Computed properties of NbRh2Zn (I4/mmm)

This crystal was derived from TaRh2Zn (I4/mmm) by replacing Ta by Nb.

How was it computed?
Structure relaxed by r2SCAN in our DFT code. Relaxed separately: PBEsol (our DFT code).

Computing times, on virtual CPUs of a shared AMD EPYC server
Method | k-points | One run
r2SCAN (our DFT code) | 12×12×12 | 49 s on 1 CPU
PBEsol (our DFT code) | 12×12×12 | 28 s on 1 CPU
M11-L (VASP) | 12×12×12 | not given
revTPSS (VASP) | 12×12×12 | not given
HSE06 (our DFT code) | 10×10×10 | 28 s on 6 CPUs
PBEsol+DMFT (w2dynamics) | 16×16×16 | not given
One run is the wall time to compute the 4-atom cell from scratch, at fixed geometry with those k-points, plus any analysis of its bands, orbitals and charges, which differs between methods. DMFT's k-points and times are for primitive cells, which can have fewer atoms, and one run covers its bands and all the iterations of its loop.

The plasma energy is the unscreened one, from the bands' slopes on the Fermi surface, which was sampled on a fine grid of its own, and not on the k-mesh. It is not the plasmon's energy, which is shifted by transitions between bands. Among metals that have been measured, Drude fits to optical data mostly come within 10% of such values for simple and noble metals. They are up to about 40% lower for transition metals and their compounds, and lower still for strongly correlated ones. The mean over directions is a root mean square, and can be far from the value in any one direction: here the values in the basal plane and along c differ by a factor of up to 2.6. The resistivity is only the part that phonons cause in a perfect, ordered crystal, by the Boltzmann equation with harmonic phonons and no thermal expansion. In tests, half of 74 compounds measured 1.1 to 2 times r2SCAN's value, or 1.2 to 2.1 times PBEsol's, in part from their defects. A quarter measured more, carbides often several times as much, and a few about a third less than was computed. The mean over directions is the inverse of the mean conductivity, and is near a polycrystal's value.

Where are the atoms?
data_NbRh2Zn
_symmetry_space_group_name_H-M 'I4/mmm'
_symmetry_Int_Tables_number 139
_cell_length_a 4.08
_cell_length_b 4.08
_cell_length_c 6.997
_cell_angle_alpha 90
_cell_angle_beta 90
_cell_angle_gamma 90
loop_
_atom_site_label
_atom_site_fract_x
_atom_site_fract_y
_atom_site_fract_z
Zn1 0 0 0.5
Rh1 0 0.5 0.25
Nb1 0 0 0

What does the calculation predict?
Property | Method and value
Formation energy (eV/atom) | r2SCAN gives −0.595, PBEsol gives −0.532
Volume per atom (Å³) | r2SCAN gives 14.56, PBEsol gives 14.32
Resistivity from phonons at 300 K (mean over directions), in μΩ cm | r2SCAN gives 14.3, PBEsol gives 13.1
Drude plasma energy (mean over directions), in eV | r2SCAN gives 4.84, PBEsol gives 4.93

It has no band gap in r2SCAN, and the states at the Fermi level are mainly Nb d and Rh d. It has none in HSE06 either. Dynamical mean-field theory (PBEsol+DMFT in w2dynamics; U = 3 eV and J = 0.48 eV on Nb d; U = 4.5 eV and J = 0.67 eV on Rh d) describes the paramagnet at 600 K. Such results depend on U and J. The paramagnet is a Fermi liquid. It has a mass enhancement of 1.1 and no large unscreened d moment.

What is known of its stability?
At 0 K, r2SCAN finds no imaginary vibration in a supercell of 500 atoms.